Relaxed structures: Sc2InAlN4

In Sc2InAlN4, every Al atom was replaced by Ga or Y. Each began in the structure of Sc2InAlN4, and the atoms and the lattice relaxed within its symmetry.

Sc2InGaN4 (Cm), relaxed in r2SCAN (VASP):
{"group": "Cm", "cell": {"a": 10.519, "b": 3.174, "c": 5.487, "beta": 99.08}, "sites": [["Ga", "2a", 0.2508, 0.5, 0.257], ["In", "2a", 0.0014, 0, 0.9999], ["N", "2a", 0.1293, 0.5, 0.8723], ["N", "2a", 0.1304, 0, 0.3742], ["N", "2a", 0.3652, 0, 0.1354], ["N", "2a", 0.3736, 0.5, 0.6145], ["Sc", "2a", 0.2503, 0, 0.7534], ["Sc", "2a", 0.4989, 0, 0.4933]]}

Sc2InGaN4 (Cm), relaxed in PBEsol (Quantum ESPRESSO):
{"group": "Cm", "cell": {"a": 10.45, "b": 3.155, "c": 5.452, "beta": 98.87}, "sites": [["Ga", "2a", 0.2512, 0.5, 0.2591], ["In", "2a", 0.0014, 0, 0.9992], ["N", "2a", 0.1291, 0.5, 0.8689], ["N", "2a", 0.1299, 0, 0.3753], ["N", "2a", 0.3649, 0, 0.1353], ["N", "2a", 0.3736, 0.5, 0.6146], ["Sc", "2a", 0.2504, 0, 0.7541], ["Sc", "2a", 0.4994, 0, 0.4934]]}
